Crystal record: HfSc2Zn3 (P4/mmm)

This crystal was derived from HfTi2Zn3 (P4/mmm) by replacing Ti by Sc.

Method
We optimised the atoms and lattice with plane-wave r2SCAN, keeping the symmetry. For comparison we relaxed it with the hybrid HSE06, PBEsol and the machine-learned potential PET-OMat-S.

Computing times, on virtual CPUs of a shared AMD EPYC server
Method | k-points | One run
r2SCAN | 12×12×4 | 48 s on 1 CPU
PBEsol | 12×12×4 | 35 s on 1 CPU
r2SCAN (second run) | 12×12×4 | 36 s on 1 CPU
HSE06 | 11×11×4 | 32 s on 8 CPUs
HSEsol | 11×11×4 | 79 s on 6 CPUs
PET-OMat-S | n/a | under 1 s on 1 CPU
One run is the wall time to compute the 6-atom cell from scratch, at fixed geometry with those k-points, plus any analysis of its bands, orbitals and charges, which differs between methods.

HSE06 tends to make a metal's bands too wide and its moments too large, so a GGA is often nearer to measurement. The density of states is a broadened average over interpolated bands, and can be 20% or more from the value at the Fermi level itself.

Structure
The crystal is tetragonal, P4/mmm (No. 123), with a = 3.298 Å, c = 10.015 Å. Its sites are Sc 2g (0, 0, 0.3322); Zn 1d (1/2, 1/2, 1/2), 2h (1/2, 1/2, 0.1642); Hf 1a (0, 0, 0).

Stability
At 0 K, PBEsol finds no imaginary vibration at the zone centre.

Properties
Property | Method and value
Formation energy (eV/atom) | r2SCAN gives −0.351, HSE06 gives −0.324, PBEsol gives −0.320, PET-OMat-S gives −0.317
Volume per atom (Å³) | r2SCAN gives 18.16, HSE06 gives 18.54, PBEsol gives 17.72, PET-OMat-S gives 18.53
Bulk modulus (GPa) | r2SCAN gives 95, HSE06 gives 90, PBEsol gives 96, PET-OMat-S gives 86
Density of states at E_F (states/eV per atom) | r2SCAN gives 0.77, HSE06 gives 0.52, PBEsol gives 0.91
Shear modulus (GPa) | r2SCAN gives 49, PBEsol gives 46, PET-OMat-S gives 42
Debye temperature from elasticity (K) | r2SCAN gives 332, PBEsol gives 321, PET-OMat-S gives 309
Highest phonon at Γ (cm⁻¹) | HSE06 gives 216, PBEsol gives 216, PET-OMat-S gives 210

It has no band gap in r2SCAN, and the states at the Fermi level are mainly Sc d and Hf d. It has none in HSE06 or HSEsol either.